Relaxed structures: CsRbBi2S4

Shear strain was applied to CsRbBi2S4 between [100] and [010]. The strain is the decrease of the right angle between them, in hundredths of a radian. Indices refer to the conventional cell of the ordered crystal (C2). Only the atoms relaxed in the strained cells.

CsRbBi2S4 (C2), relaxed in rev-vdW-DF2 (VASP):
{"group": "C2", "cell": {"a": 9.186, "b": 9.699, "c": 7.215, "beta": 120.68}, "sites": [["Bi", "2a", 0, 0.5614, 0], ["Bi", "2b", 0, 0.7215, 0.5], ["Cs", "2a", 0, 0.0091, 0], ["Rb", "2b", 0, 0.2768, 0.5], ["S", "4c", 0.2004, 0.5556, 0.4594], ["S", "4c", 0.2006, 0.7278, 0.9621]]}

CsRbBi2S4 (C2), +1.2% shear strain between [100] and [010], relaxed in HSE06 (our DFT code):
8
Lattice="4.6042 -5.1039 0.0157 4.6641 5.161 0.0159 -3.6941 -0.0229 6.1779" pbc="T T T"
Cs 4.615 -5.078 0.015
Bi 4.643 0.737 0.018
S 2.678 2.304 0.249
S 4.756 0.659 2.854
Rb 2.771 -2.223 3.105
Bi 2.791 2.221 3.103
S 0.835 0.649 3.349
S 2.911 2.279 5.966

CsRbBi2S4 (C2), +1.2% shear strain between [100] and [010], relaxed in PBEsol (our DFT code):
8
Lattice="4.5405 -4.8973 -0.0002 4.5997 4.9521 -0.0002 -3.6643 -0.022 6.1448" pbc="T T T"
Cs 4.555 -4.854 -0.001
Bi 4.577 0.664 0.002
S 2.603 2.25 0.235
S 4.722 0.596 2.823
Rb 2.72 -2.146 3.071
Bi 2.741 2.171 3.071
S 0.768 0.589 3.317
S 2.889 2.217 5.914

CsRbBi2S4 (C2), +1.2% shear strain between [100] and [010], relaxed in r2SCAN (our DFT code):
8
Lattice="4.5993 -5.0026 0.0208 4.6592 5.0585 0.0211 -3.6833 -0.0224 6.1874" pbc="T T T"
Bi 4.636 0.687 0.023
S 2.664 2.275 0.252
S 4.768 0.632 2.866
Rb 2.768 -2.189 3.114
Bi 2.791 2.21 3.114
S 0.821 0.627 3.357
S 2.928 2.239 5.984
Cs 0.933 -4.984 6.206

CsRbBi2S4 (C2), +2.4% shear strain between [100] and [010], relaxed in HSE06 (our DFT code):
8
Lattice="4.5742 -5.0753 0.0156 4.6941 5.1895 0.016 -3.6941 -0.0458 6.1779" pbc="T T T"
Bi 4.652 0.765 0.02
S 2.686 2.334 0.252
S 4.764 0.68 2.851
Rb 2.754 -2.206 3.105
Bi 2.794 2.238 3.102
S 0.843 0.662 3.346
S 2.919 2.284 5.969
Cs 0.902 -5.093 6.193

CsRbBi2S4 (C2), +2.4% shear strain between [100] and [010], relaxed in PBEsol (our DFT code):
8
Lattice="4.511 -4.8698 -0.0002 4.6292 4.9795 -0.0002 -3.6643 -0.0439 6.1448" pbc="T T T"
Bi 4.584 0.691 0.003
S 2.611 2.282 0.238
S 4.73 0.615 2.82
Rb 2.702 -2.131 3.07
Bi 2.744 2.188 3.071
S 0.776 0.602 3.314
S 2.896 2.218 5.917
Cs 0.876 -4.869 6.144

CsRbBi2S4 (C2), +2.4% shear strain between [100] and [010], relaxed in r2SCAN (our DFT code):
8
Lattice="4.5693 -4.9746 0.0206 4.6891 5.0865 0.0212 -3.6833 -0.0449 6.1874" pbc="T T T"
Bi 4.642 0.715 0.025
S 2.674 2.31 0.256
S 4.774 0.651 2.862
Rb 2.749 -2.173 3.114
Bi 2.794 2.227 3.114
S 0.827 0.641 3.354
S 2.937 2.238 5.988
Cs 0.921 -4.977 6.204

CsRbBi2S4 (C2), +3.6% shear strain between [100] and [010], relaxed in HSE06 (our DFT code):
8
Lattice="4.5442 -5.0467 0.0155 4.7241 5.2181 0.0161 -3.6941 -0.0687 6.1779" pbc="T T T"
Bi 4.661 0.793 0.022
S 2.694 2.363 0.255
S 4.772 0.701 2.848
Rb 2.737 -2.19 3.105
Bi 2.798 2.255 3.1
S 0.851 0.674 3.343
S 2.926 2.289 5.972
Cs -3.662 -0.039 6.177

CsRbBi2S4 (C2), +3.6% shear strain between [100] and [010], relaxed in PBEsol (our DFT code):
8
Lattice="4.4814 -4.8424 -0.0002 4.6588 5.0069 -0.0002 -3.6643 -0.0659 6.1448" pbc="T T T"
Bi 4.591 0.718 0.005
S 2.62 2.315 0.241
S 4.737 0.634 2.818
Rb 2.684 -2.116 3.07
Bi 2.747 2.204 3.07
S 0.783 0.614 3.312
S 2.904 2.218 5.919
Cs 0.861 -4.86 6.143

CsRbBi2S4 (C2), +3.6% shear strain between [100] and [010], relaxed in r2SCAN (our DFT code):
8
Lattice="4.5394 -4.9466 0.0205 4.7191 5.1145 0.0213 -3.6833 -0.0673 6.1874" pbc="T T T"
Bi 4.648 0.742 0.028
S 2.683 2.344 0.26
S 4.78 0.669 2.859
Rb 2.729 -2.158 3.113
Bi 2.797 2.243 3.113
S 0.834 0.654 3.351
S 2.945 2.237 5.992
Cs -3.631 -0.022 6.181

CsRbBi2S4 (C2), +3.6% shear strain between [100] and [010], relaxed in rev-vdW-DF2 (VASP):
8
Lattice="4.5026 -4.7713 0.0004 4.6808 4.9333 0.0004 -3.6808 -0.0649 6.2049" pbc="T T T"
Bi 4.608 0.676 0.007
S 2.639 2.321 0.246
S 4.758 0.592 2.843
Rb 2.689 -2.12 3.098
Bi 2.759 2.198 3.101
S 0.78 0.581 3.346
S 2.919 2.198 5.981
Cs 0.883 -4.744 6.2
